Relaxed structures: MoP

A uniaxial stress strained MoP along [1-100]. Positive strain is tensile. The atoms and the rest of the lattice relaxed, so that the only stress is the imposed one.

MoP (P-6m2), -1.5% uniaxial strain along [1-100], relaxed in PBEsol (our DFT code):
{"group": "Amm2", "cell": {"a": 3.184, "b": 3.22, "c": 5.471}, "sites": [["Mo", "2a", 0, 0, 0.999], ["P", "2b", 0.5, 0, 0.3343]]}

MoP (P-6m2), -1.5% uniaxial strain along [1-100], relaxed in LDA (CP2K):
{"group": "Amm2", "cell": {"a": 3.168, "b": 3.209, "c": 5.452}, "sites": [["Mo", "2a", 0, 0, 0.999], ["P", "2b", 0.5, 0, 0.3343]]}

MoP (P-6m2), -0.75% uniaxial strain along [1-100], relaxed in PBEsol (our DFT code):
{"group": "Amm2", "cell": {"a": 3.178, "b": 3.213, "c": 5.513}, "sites": [["Mo", "2a", 0, 0, 0.9995], ["P", "2b", 0.5, 0, 0.3338]]}

MoP (P-6m2), -0.75% uniaxial strain along [1-100], relaxed in LDA (CP2K):
{"group": "Amm2", "cell": {"a": 3.163, "b": 3.203, "c": 5.494}, "sites": [["Mo", "2a", 0, 0, 0.9995], ["P", "2b", 0.5, 0, 0.3338]]}

MoP (P-6m2), +0.75% uniaxial strain along [1-100], relaxed in PBEsol (our DFT code):
{"group": "Amm2", "cell": {"a": 3.167, "b": 3.201, "c": 5.596}, "sites": [["Mo", "2a", 0, 0, 0.9995], ["P", "2b", 0.5, 0, 0.6671]]}

MoP (P-6m2), +0.75% uniaxial strain along [1-100], relaxed in LDA (CP2K):
{"group": "Amm2", "cell": {"a": 3.153, "b": 3.19, "c": 5.577}, "sites": [["Mo", "2a", 0, 0, 0.9995], ["P", "2b", 0.5, 0, 0.6671]]}

MoP (P-6m2), +1.5% uniaxial strain along [1-100], relaxed in PBEsol (our DFT code):
{"group": "Amm2", "cell": {"a": 3.162, "b": 3.195, "c": 5.638}, "sites": [["Mo", "2a", 0, 0, 0.9991], ["P", "2b", 0.5, 0, 0.6676]]}

MoP (P-6m2), +1.5% uniaxial strain along [1-100], relaxed in r2SCAN (our DFT code):
{"group": "Amm2", "cell": {"a": 3.171, "b": 3.223, "c": 5.688}, "sites": [["Mo", "2a", 0, 0, 0.9992], ["P", "2b", 0.5, 0, 0.6675]]}

MoP (P-6m2), +1.5% uniaxial strain along [1-100], relaxed in LDA (CP2K):
{"group": "Amm2", "cell": {"a": 3.147, "b": 3.184, "c": 5.618}, "sites": [["Mo", "2a", 0, 0, 0.9991], ["P", "2b", 0.5, 0, 0.6676]]}

MoP (P-6m2), +1.5% uniaxial strain along [1-100], other dimensions held, relaxed in PBEsol (our DFT code):
{"group": "Amm2", "cell": {"a": 3.173, "b": 3.207, "c": 5.638}, "sites": [["Mo", "2a", 0, 0, 0.9993], ["P", "2b", 0.5, 0, 0.6674]]}

MoP (P-6m2), +1.5% uniaxial strain along [1-100], other dimensions held, relaxed in LDA (CP2K):
{"group": "Amm2", "cell": {"a": 3.158, "b": 3.196, "c": 5.618}, "sites": [["Mo", "2a", 0, 0, 0.9993], ["P", "2b", 0.5, 0, 0.6674]]}
